Relaxed structures: TaNi3

A uniaxial stress strained TaNi3 along [001]. Positive strain is tensile. The atoms and the rest of the lattice relaxed, so that the only stress is the imposed one.

TaNi3 (Pmmn), +0.5% uniaxial strain along [001], relaxed in PBE (VASP):
{"group": "Pmmn", "origin": 2, "cell": {"a": 4.243, "b": 5.107, "c": 4.575}, "sites": [["Ni", "2b", 0.25, 0.75, 0.6803], ["Ni", "4e", 0.25, 0.0006, 0.1585], ["Ta", "2a", 0.25, 0.25, 0.6504]]}

TaNi3 (Pmmn), +1% uniaxial strain along [001], relaxed in PBE (VASP):
{"group": "Pmmn", "origin": 2, "cell": {"a": 4.236, "b": 5.1, "c": 4.598}, "sites": [["Ni", "2b", 0.25, 0.75, 0.6805], ["Ni", "4e", 0.25, 0.0008, 0.158], ["Ta", "2a", 0.25, 0.25, 0.6497]]}

TaNi3 (Pmmn), +1.5% uniaxial strain along [001], relaxed in PBE (VASP):
{"group": "Pmmn", "origin": 2, "cell": {"a": 4.229, "b": 5.093, "c": 4.621}, "sites": [["Ni", "2b", 0.25, 0.75, 0.6807], ["Ni", "4e", 0.25, 0.001, 0.1576], ["Ta", "2a", 0.25, 0.25, 0.649]]}

TaNi3 (Pmmn), +1.5% uniaxial strain along [001], other dimensions held, relaxed in PBE (VASP):
{"group": "Pmmn", "origin": 2, "cell": {"a": 4.25, "b": 5.115, "c": 4.621}, "sites": [["Ni", "2b", 0.25, 0.75, 0.6802], ["Ni", "4e", 0.25, 0.0009, 0.158], ["Ta", "2a", 0.25, 0.25, 0.6493]]}
